Relaxed structures: Ag7Cu2

Films of Ag7Cu2 with (100) faces were cut to different thicknesses. Each has the bulk's composition, and bare surfaces. Indices refer to the conventional cell of the ordered crystal (C2/m). On the cubic axes of the simpler crystal in which Cu and Ag aren't told apart, (100) is of the type {110}. The in-plane lattice was held at the bulk's, and all atoms relaxed.

The (100) surface of Ag7Cu2 (C2/m), 4.3 Å film, relaxed in r2SCAN:
9
Lattice="11.3636 0 0 0 2.896 0 0 0 16.2231" pbc="T T F"
Ag 0.214 0 6.342
Cu 6.951 0 7.086
Ag 9.215 1.448 7.106
Ag 4.298 0 7.176
Ag 1.911 1.448 8.112
Ag 10.887 0 9.047
Cu 8.234 0 9.137
Ag 5.971 1.448 9.118
Ag 3.608 0 9.881

The (100) surface of Ag7Cu2 (C2/m), 4.3 Å film, relaxed in PBEsol:
9
Lattice="11.2633 0 0 0 2.8632 0 0 0 16.2231" pbc="T T F"
Ag 0.213 0 6.361
Cu 6.891 0 7.083
Ag 9.145 1.432 7.131
Ag 4.251 0 7.191
Ag 1.894 1.432 8.112
Ag 10.8 0 9.033
Cu 8.16 0 9.14
Ag 5.906 1.432 9.092
Ag 3.575 0 9.862

The (100) surface of Ag7Cu2 (C2/m), 8.6 Å film, relaxed in r2SCAN:
18
Lattice="11.3636 0 0 0 2.896 0 0 0 20.5465" pbc="T T F"
Ag 11.21 0 6.634
Ag 4.097 0 6.727
Cu 7.455 0 6.654
Ag 1.935 1.448 7.942
Ag 9.17 1.448 7.981
Ag 6.001 1.448 8.219
Ag 11.224 0 9.46
Ag 3.881 0 9.595
Cu 7.707 0 9.729
Cu 9.389 1.448 10.817
Ag 1.851 1.448 10.951
Ag 5.872 1.448 11.087
Ag 11.095 0 12.327
Ag 3.797 0 12.604
Ag 7.926 0 12.565
Ag 1.636 1.448 13.819
Ag 5.886 1.448 13.912
Cu 9.641 1.448 13.892

The (100) surface of Ag7Cu2 (C2/m), 8.6 Å film, relaxed in PBEsol:
18
Lattice="11.2633 0 0 0 2.8632 0 0 0 20.5465" pbc="T T F"
Cu 7.41 0 6.712
Ag 11.12 0 6.676
Ag 4.041 0 6.764
Ag 1.916 1.432 7.976
Ag 9.116 1.432 8.026
Ag 5.927 1.432 8.235
Ag 11.142 0 9.475
Ag 3.841 0 9.597
Cu 7.626 0 9.723
Cu 9.319 1.432 10.823
Ag 1.841 1.432 10.949
Ag 5.803 1.432 11.072
Ag 11.018 0 12.312
Ag 7.829 0 12.52
Ag 3.766 0 12.571
Ag 1.641 1.432 13.782
Cu 9.536 1.432 13.834
Ag 5.826 1.432 13.871

The (100) surface of Ag7Cu2 (C2/m), 13.0 Å film, relaxed in r2SCAN:
27
Lattice="11.3636 0 0 0 2.896 0 0 0 24.87" pbc="T T F"
Ag 11.359 0 6.576
Ag 3.955 0 6.681
Cu 7.494 0 6.846
Ag 9.338 1.448 7.918
Ag 1.931 1.448 8.014
Ag 5.847 1.448 8.17
Cu 7.714 0 9.524
Ag 11.243 0 9.469
Ag 3.848 0 9.608
Cu 9.359 1.448 10.721
Ag 1.785 1.448 10.995
Ag 5.971 1.448 11.016
Ag 3.822 0 12.435
Ag 11 0 12.368
Ag 8.007 0 12.502
Ag 1.672 1.448 13.854
Ag 5.859 1.448 13.875
Cu 9.647 1.448 14.149
Ag 3.796 0 15.262
Cu 11.293 0 15.346
Ag 7.764 0 15.401
Ag 1.797 1.448 16.7
Ag 5.712 1.448 16.856
Ag 9.669 1.448 16.952
Cu 0.149 0 18.024
Ag 3.688 0 18.189
Ag 7.648 0 18.294

The (100) surface of Ag7Cu2 (C2/m), 13.0 Å film, relaxed in PBEsol:
27
Lattice="11.2633 0 0 0 2.8632 0 0 0 24.87" pbc="T T F"
Ag 11.249 0 6.644
Ag 3.928 0 6.746
Cu 7.425 0 6.875
Ag 9.247 1.432 7.977
Ag 1.916 1.432 8.056
Ag 5.801 1.432 8.218
Ag 11.152 0 9.493
Ag 3.813 0 9.63
Cu 7.637 0 9.572
Cu 9.297 1.432 10.751
Ag 1.773 1.432 11.005
Ag 5.897 1.432 11.036
Ag 3.788 0 12.435
Ag 10.92 0 12.375
Ag 7.919 0 12.495
Ag 1.679 1.432 13.834
Ag 5.803 1.432 13.865
Cu 9.542 1.432 14.119
Ag 3.763 0 15.24
Cu 11.202 0 15.298
Ag 7.687 0 15.377
Ag 1.775 1.432 16.652
Ag 5.66 1.432 16.814
Ag 9.592 1.432 16.893
Cu 0.151 0 17.995
Ag 3.648 0 18.124
Ag 7.59 0 18.226

The (100) surface of Ag7Cu2 (C2/m), 17.3 Å film, relaxed in r2SCAN:
36
Lattice="11.3636 0 0 0 2.896 0 0 0 29.1934" pbc="T T F"
Cu 7.449 0 6.648
Ag 11.25 0 6.555
Ag 4.076 0 6.66
Ag 1.936 1.448 7.891
Ag 9.208 1.448 7.897
Ag 5.963 1.448 8.165
Ag 11.218 0 9.398
Ag 3.863 0 9.536
Cu 7.727 0 9.621
Cu 9.393 1.448 10.738
Ag 1.798 1.448 10.908
Ag 5.927 1.448 11.017
Ag 11.044 0 12.316
Ag 3.818 0 12.415
Ag 7.969 0 12.484
Ag 1.715 1.448 13.789
Ag 5.841 1.448 13.888
Cu 9.626 1.448 14.042
Cu 11.292 0 15.151
Ag 3.713 0 15.305
Ag 7.84 0 15.404
Ag 1.585 1.448 16.709
Ag 5.736 1.448 16.778
Ag 9.874 1.448 16.877
Ag 3.627 0 18.177
Ag 7.756 0 18.286
Cu 0.161 0 18.455
Cu 1.827 1.448 19.573
Ag 5.691 1.448 19.657
Ag 9.7 1.448 19.795
Ag 3.591 0 21.029
Ag 0.346 0 21.297
Ag 7.618 0 21.302
Cu 2.106 1.448 22.545
Ag 5.478 1.448 22.534
Ag 9.667 1.448 22.638

The (100) surface of Ag7Cu2 (C2/m), 17.3 Å film, relaxed in PBEsol:
36
Lattice="11.2633 0 0 0 2.8632 0 0 0 29.1934" pbc="T T F"
Ag 11.153 0 6.649
Ag 4.03 0 6.744
Cu 7.398 0 6.721
Ag 1.921 1.432 7.971
Ag 9.137 1.432 7.988
Ag 5.906 1.432 8.226
Ag 11.134 0 9.458
Ag 3.831 0 9.586
Cu 7.647 0 9.679
Cu 9.324 1.432 10.792
Ag 1.792 1.432 10.949
Ag 5.857 1.432 11.054
Ag 10.968 0 12.347
Ag 3.784 0 12.439
Ag 7.879 0 12.503
Ag 1.715 1.432 13.802
Ag 5.782 1.432 13.895
Cu 9.531 1.432 14.038
Cu 11.202 0 15.155
Ag 3.688 0 15.298
Ag 7.755 0 15.392
Ag 1.591 1.432 16.691
Ag 5.686 1.432 16.754
Ag 9.765 1.432 16.846
Ag 3.613 0 18.139
Ag 7.677 0 18.245
Cu 0.146 0 18.402
Cu 1.823 1.432 19.515
Ag 5.639 1.432 19.608
Ag 9.6 1.432 19.736
Ag 3.564 0 20.967
Ag 0.333 0 21.205
Ag 7.549 0 21.222
Ag 5.439 1.432 22.449
Cu 2.071 1.432 22.472
Ag 9.58 1.432 22.544
